Relaxed structures: Li16TaNbP8O

Biaxial strain was applied to Li16TaNbP8O in the (0001) plane. Positive strain is tensile. The atoms and the rest of the lattice relaxed, so that the only stress is the imposed one.

Li16TaNbP8O (R3), +0.5% biaxial strain in the (0001) plane, relaxed in PBEsol (VASP):
{"group": "R3", "cell": {"a": 7.047, "c": 29.75}, "sites": [["Li", "3a", 0, 0, 0.0693], ["Li", "3a", 0, 0, 0.4132], ["Li", "3a", 0, 0, 0.5869], ["Li", "3a", 0, 0, 0.9307], ["Li", "9b", 0.0049, 0.3057, 0.0221], ["Li", "9b", 0.011, 0.6518, 0.8059], ["Li", "9b", 0.0256, 0.3445, 0.5275], ["Li", "9b", 0.0324, 0.6716, 0.6445], ["Nb", "3a", 0, 0, 0.2513], ["O", "3a", 0, 0, 0], ["P", "3a", 0, 0, 0.3305], ["P", "3a", 0, 0, 0.6695], ["P", "9b", 0, 0.3183, 0.7741], ["P", "9b", 0.0001, 0.6818, 0.2259], ["Ta", "3a", 0, 0, 0.7487]]}

Li16TaNbP8O (R3), +1% biaxial strain in the (0001) plane, relaxed in PBEsol (VASP):
{"group": "R3", "cell": {"a": 7.082, "c": 29.657}, "sites": [["Li", "3a", 0, 0, 0.0689], ["Li", "3a", 0, 0, 0.4135], ["Li", "3a", 0, 0, 0.5865], ["Li", "3a", 0, 0, 0.9312], ["Li", "9b", 0.0045, 0.3068, 0.022], ["Li", "9b", 0.0118, 0.6516, 0.8057], ["Li", "9b", 0.0266, 0.3452, 0.5277], ["Li", "9b", 0.0308, 0.6711, 0.6446], ["Nb", "3a", 0, 0, 0.2512], ["O", "3a", 0, 0, 0], ["P", "3a", 0, 0, 0.3306], ["P", "3a", 0, 0, 0.6694], ["P", "9b", 0.0004, 0.6828, 0.2259], ["P", "9b", 0.0161, 0.3491, 0.4407], ["Ta", "3a", 0, 0, 0.7488]]}

Li16TaNbP8O (R3), +1.5% biaxial strain in the (0001) plane, relaxed in PBEsol (VASP):
{"group": "R3", "cell": {"a": 7.117, "c": 29.567}, "sites": [["Li", "3a", 0, 0, 0.0684], ["Li", "3a", 0, 0, 0.4139], ["Li", "3a", 0, 0, 0.5861], ["Li", "3a", 0, 0, 0.9316], ["Li", "9b", 0.0041, 0.308, 0.0218], ["Li", "9b", 0.0126, 0.6515, 0.8055], ["Li", "9b", 0.0276, 0.346, 0.5278], ["Li", "9b", 0.0292, 0.6707, 0.6448], ["Nb", "3a", 0, 0, 0.2511], ["O", "3a", 0, 0, 0], ["P", "3a", 0, 0, 0.3307], ["P", "3a", 0, 0, 0.6692], ["P", "9b", 0.0007, 0.6838, 0.226], ["P", "9b", 0.0171, 0.3499, 0.4407], ["Ta", "3a", 0, 0, 0.7489]]}

Li16TaNbP8O (R3), +1.5% biaxial strain in the (0001) plane, other dimensions held, relaxed in PBEsol (VASP):
{"group": "R3", "cell": {"a": 7.117, "c": 29.845}, "sites": [["Li", "3a", 0, 0, 0.0685], ["Li", "3a", 0, 0, 0.4133], ["Li", "3a", 0, 0, 0.5868], ["Li", "3a", 0, 0, 0.9315], ["Li", "9b", 0.0043, 0.3076, 0.022], ["Li", "9b", 0.0122, 0.6515, 0.8056], ["Li", "9b", 0.0271, 0.3457, 0.5278], ["Li", "9b", 0.0298, 0.6709, 0.6446], ["Nb", "3a", 0, 0, 0.2512], ["O", "3a", 0, 0, 0], ["P", "3a", 0, 0, 0.3303], ["P", "3a", 0, 0, 0.6697], ["P", "9b", 0.0007, 0.684, 0.226], ["P", "9b", 0.0173, 0.3501, 0.4407], ["Ta", "3a", 0, 0, 0.7488]]}
